Relaxed structures: Mg2Cd3S3Te2

Films of Mg2Cd3S3Te2 with (11-20) faces were cut to different thicknesses. Each has the bulk's composition, and bare surfaces. Indices refer to the conventional cell of the ordered crystal (R3m). The in-plane lattice was held at the bulk's, and all atoms relaxed.

Mg2Cd3S3Te2 (R3m), relaxed in r2SCAN+D3(BJ):
{"group": "R3m", "cell": {"a": 4.273, "c": 52.609}, "sites": [["Cd", "3a", 0, 0, 0.1951], ["Cd", "3a", 0, 0, 0.404], ["Cd", "3a", 0, 0, 0.8], ["Mg", "3a", 0, 0, 0.6042], ["Mg", "3a", 0, 0, 0.996], ["S", "3a", 0, 0, 0.1472], ["S", "3a", 0, 0, 0.7517], ["S", "3a", 0, 0, 0.9497], ["Te", "3a", 0, 0, 0.3505], ["Te", "3a", 0, 0, 0.5516]]}

The (11-20) surface of Mg2Cd3S3Te2 (R3m), 4.3 Å film, relaxed in HSE06:
20
Lattice="17.8324 0.0007 0 -1.0365 7.3728 0 0 0 15.1343" pbc="T T F"
Te 5.041 7.273 6.001
Te 16.683 1.194 6.058
S 9.27 2.856 6.476
S 12.394 5.611 6.497
S 1.95 4.212 6.667
Cd 14.268 0.471 7.185
Mg -0.238 3.481 7.239
Mg 2.763 6.371 7.246
Cd 7.011 2.2 7.251
Cd 10.119 5.041 7.273
Cd 10.637 1.355 7.86
Mg 3.281 2.685 7.89
Cd 13.749 4.157 7.948
Cd 6.492 5.886 7.883
Mg -0.756 7.167 7.896
S 2.469 0.526 8.469
S 12.912 1.925 8.636
S 8.752 6.543 8.657
Te 5.56 3.586 9.133
Te 16.165 4.881 9.077

The (11-20) surface of Mg2Cd3S3Te2 (R3m), 4.3 Å film, relaxed in PBEsol:
20
Lattice="17.6873 0.0001 0 -1.0283 7.3147 0 0 0 15.1343" pbc="T T F"
Te 16.537 1.136 6.041
Te 4.974 7.304 6.009
S 9.194 2.848 6.469
S 12.292 5.558 6.487
S 1.936 4.16 6.616
Cd 14.149 0.457 7.205
Cd 6.954 2.247 7.293
Mg -0.231 3.403 7.257
Cd 10.039 5.009 7.291
Mg 2.771 6.281 7.315
Cd 10.553 1.353 7.838
Mg 3.285 2.623 7.822
Cd 6.44 5.904 7.837
Cd 13.635 4.114 7.931
Mg -0.744 7.06 7.883
S 2.452 0.502 8.523
S 12.804 1.901 8.646
S 8.68 6.506 8.659
Te 5.491 3.646 9.122
Te 16.022 4.794 9.098

The (11-20) surface of Mg2Cd3S3Te2 (R3m), 4.3 Å film, relaxed in r2SCAN:
20
Lattice="17.8077 -0.0022 0 -1.0362 7.3711 0 0 0 15.1343" pbc="T T F"
Te 5.044 7.265 5.989
Te 16.649 1.195 6.059
S 9.256 2.864 6.457
S 12.365 5.617 6.485
S 1.95 4.205 6.674
Cd 14.24 0.473 7.201
Mg -0.241 3.479 7.246
Mg 2.772 6.361 7.249
Cd 7.01 2.186 7.261
Cd 10.1 5.041 7.289
Cd 10.618 1.356 7.842
Mg 3.291 2.676 7.887
Cd 13.721 4.159 7.934
Cd 6.491 5.872 7.87
Mg -0.758 7.165 7.892
S 2.469 0.52 8.464
S 12.882 1.932 8.649
S 8.738 6.549 8.672
Te 5.565 3.58 9.144
Te 16.13 4.88 9.079

The (11-20) surface of Mg2Cd3S3Te2 (R3m), 4.3 Å film, relaxed in r2SCAN+D3(BJ):
20
Lattice="17.7073 -0.0021 0 -1.0304 7.3294 0 0 0 15.1343" pbc="T T F"
Te 16.563 1.178 6.046
Te 5.012 7.231 5.972
S 9.201 2.849 6.438
S 12.298 5.582 6.466
S 1.947 4.172 6.647
Cd 14.159 0.473 7.201
Mg -0.24 3.459 7.238
Cd 6.961 2.185 7.262
Cd 10.038 5.02 7.285
Mg 2.759 6.32 7.251
Cd 10.553 1.356 7.844
Mg 3.275 2.655 7.885
Cd 13.644 4.138 7.935
Cd 6.445 5.85 7.867
Mg -0.754 7.124 7.901
S 2.463 0.507 8.491
S 12.812 1.917 8.668
S 8.685 6.514 8.689
Te 16.046 4.843 9.093
Te 5.53 3.566 9.16

The (11-20) surface of Mg2Cd3S3Te2 (R3m), 6.4 Å film, relaxed in HSE06:
30
Lattice="17.8324 0.0007 0 -1.0365 7.3728 0 0 0 17.2666" pbc="T T F"
Te 5.203 6.934 6.076
Te 16.857 1.041 6.155
S 9.533 2.671 6.473
S 12.42 5.59 6.496
S 2.038 4.167 6.628
Cd 7.165 2.054 6.742
Mg -0.244 3.578 6.754
Cd 14.249 0.528 6.922
Mg 2.643 6.456 6.934
Cd 10.059 5.036 6.953
Mg 0.074 0.199 8.634
S 2.562 0.478 8.634
Cd 10.419 1.608 8.633
S 12.989 1.922 8.633
Mg 2.873 3.023 8.634
Te 5.641 3.404 8.633
Cd 13.306 4.503 8.633
Te 16.118 4.901 8.634
Cd 6.203 6.165 8.633
S 8.794 6.448 8.633
Cd 14.248 0.528 10.345
Cd 10.058 5.036 10.313
Mg 2.644 6.456 10.332
Cd 7.165 2.054 10.524
Mg -0.244 3.578 10.513
S 2.038 4.167 10.639
S 9.533 2.671 10.793
S 12.42 5.59 10.77
Te 16.856 1.041 11.112
Te 5.204 6.934 11.19

The (11-20) surface of Mg2Cd3S3Te2 (R3m), 6.4 Å film, relaxed in PBEsol:
30
Lattice="17.6873 0.0001 0 -1.0283 7.3147 0 0 0 17.2666" pbc="T T F"
Te 16.704 1.005 6.146
Te 5.196 6.884 6.08
S 9.476 2.645 6.472
S 12.318 5.537 6.494
S 2.032 4.122 6.607
Cd 7.128 2.034 6.803
Mg -0.256 3.541 6.766
Mg 2.637 6.409 6.946
Cd 14.133 0.509 6.976
Cd 9.981 4.985 7.011
Mg 0.052 0.211 8.634
S 2.536 0.483 8.634
Cd 10.322 1.61 8.632
S 12.867 1.921 8.633
Mg 2.836 3.007 8.634
Te 5.598 3.409 8.633
Cd 13.167 4.478 8.633
Te 15.952 4.861 8.634
Cd 6.14 6.155 8.633
S 8.709 6.418 8.632
Cd 14.133 0.509 10.29
Cd 9.981 4.986 10.254
Mg 2.638 6.408 10.322
Cd 7.129 2.034 10.463
Mg -0.256 3.541 10.502
S 2.032 4.122 10.661
S 9.476 2.645 10.793
S 12.317 5.537 10.772
Te 16.703 1.005 11.122
Te 5.197 6.883 11.186

The (11-20) surface of Mg2Cd3S3Te2 (R3m), 6.4 Å film, relaxed in r2SCAN:
30
Lattice="17.8077 -0.0022 0 -1.0362 7.3711 0 0 0 17.2666" pbc="T T F"
Te 5.2 6.935 6.063
Te 16.84 1.029 6.151
S 9.532 2.668 6.464
S 12.398 5.585 6.489
S 2.032 4.166 6.629
Mg -0.251 3.576 6.75
Cd 7.168 2.045 6.764
Cd 14.24 0.516 6.943
Mg 2.639 6.456 6.928
Cd 10.04 5.03 6.978
Mg 0.075 0.19 8.634
S 2.562 0.478 8.634
Cd 10.402 1.615 8.633
S 12.967 1.925 8.633
Mg 2.87 3.02 8.634
Te 5.637 3.414 8.633
Cd 13.267 4.503 8.633
Te 16.082 4.889 8.634
Cd 6.173 6.186 8.633
S 8.765 6.461 8.633
Cd 14.239 0.516 10.323
Cd 10.039 5.031 10.288
Mg 2.639 6.456 10.339
Cd 7.168 2.044 10.502
Mg -0.251 3.576 10.517
S 2.032 4.166 10.638
S 9.533 2.668 10.801
S 12.398 5.585 10.777
Te 16.839 1.03 11.116
Te 5.2 6.935 11.203

The (11-20) surface of Mg2Cd3S3Te2 (R3m), 6.4 Å film, relaxed in r2SCAN+D3(BJ):
30
Lattice="17.7073 -0.0021 0 -1.0304 7.3294 0 0 0 17.2666" pbc="T T F"
Te 16.755 1.012 6.144
Te 5.177 6.884 6.054
S 9.489 2.648 6.455
S 12.329 5.552 6.48
S 2.028 4.137 6.624
Mg -0.253 3.556 6.745
Cd 7.129 2.032 6.759
Cd 14.158 0.521 6.941
Mg 2.623 6.424 6.926
Cd 9.973 5.01 6.976
Mg 0.072 0.192 8.634
S 2.55 0.476 8.634
Cd 10.338 1.614 8.633
S 12.895 1.918 8.633
Mg 2.851 3.004 8.634
Te 5.608 3.39 8.633
Cd 13.182 4.49 8.633
Te 15.989 4.857 8.634
Cd 6.123 6.158 8.633
S 8.707 6.428 8.633
Cd 14.158 0.521 10.325
Cd 9.973 5.01 10.29
Mg 2.623 6.424 10.341
Cd 7.129 2.032 10.507
Mg -0.252 3.556 10.522
S 2.028 4.136 10.644
S 9.489 2.648 10.811
S 12.328 5.552 10.786
Te 16.755 1.012 11.123
Te 5.178 6.883 11.212

The (11-20) surface of Mg2Cd3S3Te2 (R3m), 8.5 Å film, relaxed in HSE06:
40
Lattice="17.8324 0.0007 0 -1.0365 7.3728 0 0 0 19.399" pbc="T T F"
Te 5.203 6.969 5.908
Te 16.8 1.056 6.017
S 9.484 2.688 6.468
S 12.467 5.582 6.525
S 2.042 4.16 6.71
Cd 7.129 2.023 6.832
Mg -0.23 3.514 6.836
Cd 14.29 0.509 7.065
Cd 10.143 4.987 7.1
Mg 2.779 6.406 7.09
Cd 6.37 6.083 8.304
Mg 0.133 0.125 8.362
Cd 10.412 1.554 8.508
Cd 13.406 4.43 8.545
Mg 2.876 2.966 8.627
S 2.574 0.445 8.656
S 12.959 1.891 8.696
Te 5.643 3.396 8.714
Te 16.203 4.86 8.735
S 8.879 6.407 8.722
Te 16.722 1.174 10.665
S 9.398 2.721 10.676
S 2.055 4.131 10.743
S 12.441 5.577 10.703
Te 5.124 7.083 10.684
Mg 2.358 6.652 10.772
Cd 13.924 0.744 10.854
Cd 9.894 5.241 10.89
Mg -0.385 3.811 11.038
Cd 6.888 2.396 11.094
Cd 10.661 1.301 12.298
Mg 3.298 2.719 12.309
Cd 13.772 4.195 12.334
Cd 6.61 5.709 12.566
Mg -0.748 7.2 12.563
S 2.56 0.473 12.689
S 12.985 1.895 12.874
S 8.965 6.374 12.93
Te 16.281 4.742 13.382
Te 5.721 3.282 13.49

The (11-20) surface of Mg2Cd3S3Te2 (R3m), 8.5 Å film, relaxed in PBEsol:
40
Lattice="17.6873 0.0001 0 -1.0283 7.3147 0 0 0 19.399" pbc="T T F"
Te 5.201 6.931 5.908
Te 16.63 1.029 6.004
S 9.416 2.669 6.482
S 12.367 5.53 6.543
S 2.033 4.115 6.689
Cd 7.089 2.001 6.921
Mg -0.244 3.473 6.867
Cd 14.177 0.489 7.133
Mg 2.802 6.343 7.129
Cd 10.074 4.933 7.181
Mg 0.121 0.119 8.338
Cd 6.323 6.063 8.298
Cd 10.317 1.55 8.517
Mg 2.84 2.943 8.627
Cd 13.279 4.398 8.564
S 2.553 0.441 8.664
S 12.838 1.883 8.712
Te 5.599 3.401 8.746
S 8.804 6.37 8.749
Te 16.048 4.815 8.768
Te 16.562 1.157 10.632
S 9.318 2.713 10.649
S 2.038 4.097 10.736
S 12.324 5.54 10.687
Te 5.084 7.058 10.651
Cd 13.793 0.74 10.836
Mg 2.325 6.6 10.772
Cd 9.802 5.207 10.881
Cd 6.837 2.405 11.1
Mg -0.393 3.776 11.062
Cd 10.587 1.275 12.217
Mg 3.316 2.685 12.271
Cd 13.662 4.146 12.266
Cd 6.573 5.658 12.476
Mg -0.759 7.129 12.533
S 2.546 0.457 12.71
S 12.88 1.872 12.856
S 8.9 6.326 12.916
Te 16.115 4.686 13.396
Te 5.715 3.273 13.489

The (11-20) surface of Mg2Cd3S3Te2 (R3m), 8.5 Å film, relaxed in r2SCAN:
40
Lattice="17.8077 -0.0022 0 -1.0362 7.3711 0 0 0 19.399" pbc="T T F"
Te 5.201 6.972 5.891
Te 16.776 1.044 6.015
S 9.479 2.686 6.457
S 12.447 5.578 6.52
S 2.038 4.159 6.711
Mg -0.234 3.512 6.826
Cd 7.133 2.01 6.859
Cd 14.279 0.497 7.094
Cd 10.132 4.975 7.137
Mg 2.779 6.405 7.085
Cd 6.355 6.095 8.293
Mg 0.13 0.12 8.365
Cd 10.391 1.558 8.507
Cd 13.377 4.429 8.546
Mg 2.873 2.963 8.628
S 2.571 0.443 8.655
S 12.934 1.892 8.703
Te 5.638 3.405 8.718
Te 16.174 4.85 8.731
S 8.861 6.414 8.736
Te 16.692 1.164 10.669
S 9.379 2.728 10.662
S 2.053 4.128 10.744
S 12.415 5.577 10.696
Te 5.12 7.09 10.68
Mg 2.354 6.648 10.771
Cd 13.895 0.743 10.853
Cd 9.872 5.244 10.891
Mg -0.389 3.806 11.035
Cd 6.873 2.41 11.105
Cd 10.65 1.29 12.261
Mg 3.297 2.719 12.315
Cd 13.761 4.183 12.305
Cd 6.614 5.695 12.538
Mg -0.753 7.197 12.573
S 2.556 0.473 12.688
S 12.964 1.892 12.879
S 8.961 6.372 12.941
Te 16.258 4.73 13.384
Te 5.719 3.286 13.507

The (11-20) surface of Mg2Cd3S3Te2 (R3m), 8.5 Å film, relaxed in r2SCAN+D3(BJ):
40
Lattice="17.7073 -0.0021 0 -1.0304 7.3294 0 0 0 19.399" pbc="T T F"
Te 5.177 6.926 5.881
Te 16.687 1.032 6.01
S 9.43 2.667 6.449
S 12.38 5.545 6.512
S 2.033 4.13 6.707
Mg -0.238 3.494 6.828
Cd 7.088 1.999 6.868
Cd 14.199 0.499 7.104
Cd 10.073 4.949 7.144
Mg 2.769 6.37 7.09
Cd 6.315 6.065 8.288
Mg 0.129 0.121 8.361
Cd 10.326 1.553 8.506
Cd 13.299 4.409 8.544
Mg 2.851 2.946 8.631
S 2.56 0.44 8.66
S 12.858 1.883 8.711
Te 5.604 3.385 8.728
Te 16.085 4.82 8.741
S 8.809 6.378 8.745
Te 16.6 1.156 10.658
S 9.324 2.713 10.653
S 2.044 4.105 10.739
S 12.343 5.548 10.688
Te 5.088 7.05 10.67
Mg 2.336 6.61 10.768
Cd 13.814 0.744 10.855
Cd 9.811 5.218 10.892
Mg -0.386 3.785 11.038
Cd 6.83 2.4 11.11
Cd 10.587 1.284 12.255
Mg 3.284 2.705 12.31
Cd 13.684 4.163 12.295
Cd 6.572 5.663 12.53
Mg -0.753 7.159 12.571
S 2.548 0.465 12.692
S 12.895 1.88 12.887
S 8.914 6.332 12.949
Te 16.171 4.696 13.389
Te 5.692 3.261 13.517
